Relaxed structures: Pb3Sn2S2Se3

Films of Pb3Sn2S2Se3 with (11-20) faces were cut to different thicknesses. Each has the bulk's composition, and bare surfaces. Indices refer to the conventional cell of the ordered crystal (R-3m). The in-plane lattice was held at the bulk's, and all atoms relaxed.

The (11-20) surface of Pb3Sn2S2Se3 (R-3m), 4.3 Å film, relaxed in PBE (VASP):
20
Lattice="17.7086 0 0 -1.04 7.3602 0 0 0 15.1458" pbc="T T F"
Pb -0.52 3.68 6.493
Sn 14.191 0.596 6.572
Pb 6.695 2.232 6.612
Pb 9.974 5.128 6.612
Sn 2.477 6.764 6.572
Se 8.854 0 6.69
Se 12.155 2.9 6.706
Se 4.514 4.46 6.706
S 1.547 1.573 6.987
S 15.122 5.787 6.987
S 15.642 2.107 8.158
S 1.027 5.253 8.158
Se 5.034 0.78 8.439
Se 11.635 6.581 8.439
Pb 10.494 1.448 8.534
Se 8.334 3.68 8.456
Pb 6.175 5.912 8.534
Sn 2.997 3.084 8.574
Sn 13.671 4.277 8.574
Pb 0 0 8.653

The (11-20) surface of Pb3Sn2S2Se3 (R-3m), 6.4 Å film, relaxed in PBE (VASP):
30
Lattice="17.7086 0 0 -1.04 7.3602 0 0 0 17.2916" pbc="T T F"
Pb -0.52 3.68 5.829
Sn 14.56 1.439 6.301
Sn 2.109 5.921 6.301
Se 8.854 0 6.531
Pb 6.813 2.022 6.658
Se 12.465 3.106 6.681
Se 4.204 4.255 6.681
Pb 9.856 5.338 6.658
S 1.329 1.85 6.8
S 15.34 5.51 6.8
Pb 0 0 8.646
Se 5.134 0.901 8.646
Pb 10.728 1.486 8.646
S 15.483 2.083 8.646
Sn 2.648 2.976 8.646
Se 8.334 3.68 8.646
Sn 14.02 4.384 8.646
S 1.185 5.277 8.646
Pb 5.941 5.874 8.646
Se 11.534 6.459 8.646
S 1.329 1.85 10.492
S 15.34 5.51 10.492
Pb 6.813 2.022 10.634
Se 12.465 3.106 10.61
Se 4.204 4.255 10.61
Pb 9.856 5.338 10.634
Se 8.854 0 10.76
Sn 14.56 1.439 10.99
Sn 2.109 5.921 10.99
Pb -0.52 3.68 11.463

The (11-20) surface of Pb3Sn2S2Se3 (R-3m), 8.6 Å film, relaxed in PBE (VASP):
40
Lattice="17.7086 0 0 -1.04 7.3602 0 0 0 19.4374" pbc="T T F"
Se 8.854 0 6.446
Pb -0.52 3.68 6.407
Sn 14.231 0.652 6.51
Pb 6.712 2.235 6.453
Se 12.172 2.938 6.507
Se 4.496 4.423 6.507
Pb 9.956 5.125 6.453
Sn 2.438 6.708 6.51
S 1.537 1.514 6.769
S 15.131 5.846 6.769
S 15.664 2.161 8.148
S 1.005 5.199 8.148
Se 5.078 0.786 8.32
Se 11.591 6.574 8.32
Pb 10.485 1.447 8.354
Sn 3.01 3.022 8.383
Se 8.334 3.68 8.36
Sn 13.659 4.338 8.383
Pb 6.184 5.914 8.354
Pb 0 0 8.526
Pb -0.52 3.68 10.911
Se 8.854 0 11.077
Sn 14.179 0.658 11.054
Pb 6.704 2.234 11.084
Se 12.111 2.894 11.118
Se 4.558 4.466 11.118
Pb 9.965 5.127 11.084
Sn 2.489 6.702 11.054
S 1.525 1.519 11.289
S 15.144 5.841 11.289
S 15.651 2.166 12.668
S 1.017 5.194 12.668
Se 5.016 0.743 12.93
Sn 2.958 3.028 12.927
Sn 13.711 4.332 12.927
Se 11.652 6.618 12.93
Pb 0 0 13.03
Pb 10.476 1.445 12.984
Se 8.334 3.68 12.991
Pb 6.192 5.915 12.984
